Relaxed structures: In2AsP

The As and P atoms of In2AsP were arranged in different patterns on the sites that they share. All patterns used one cell of 16 atoms with 8 of these sites, and the atoms and the lattice relaxed.

In2AsP (Cm), relaxed in r2SCAN (VASP):
{"group": "Cm", "cell": {"a": 7.34, "b": 4.238, "c": 6.966, "beta": 90.0}, "sites": [["As", "2a", 0.338, 0, 0.1397], ["In", "2a", 0.1713, 0.5, 0.0059], ["In", "2a", 0.3379, 0, 0.5197], ["P", "2a", 0.1713, 0.5, 0.6375]]}

In2AsP (Cm), relaxed in PBEsol (VASP):
{"group": "Cm", "cell": {"a": 7.312, "b": 4.221, "c": 6.938, "beta": 90.0}, "sites": [["As", "2a", 0.338, 0, 0.1398], ["In", "2a", 0.1714, 0.5, 0.0055], ["In", "2a", 0.3379, 0, 0.5201], ["P", "2a", 0.1712, 0.5, 0.6373]]}
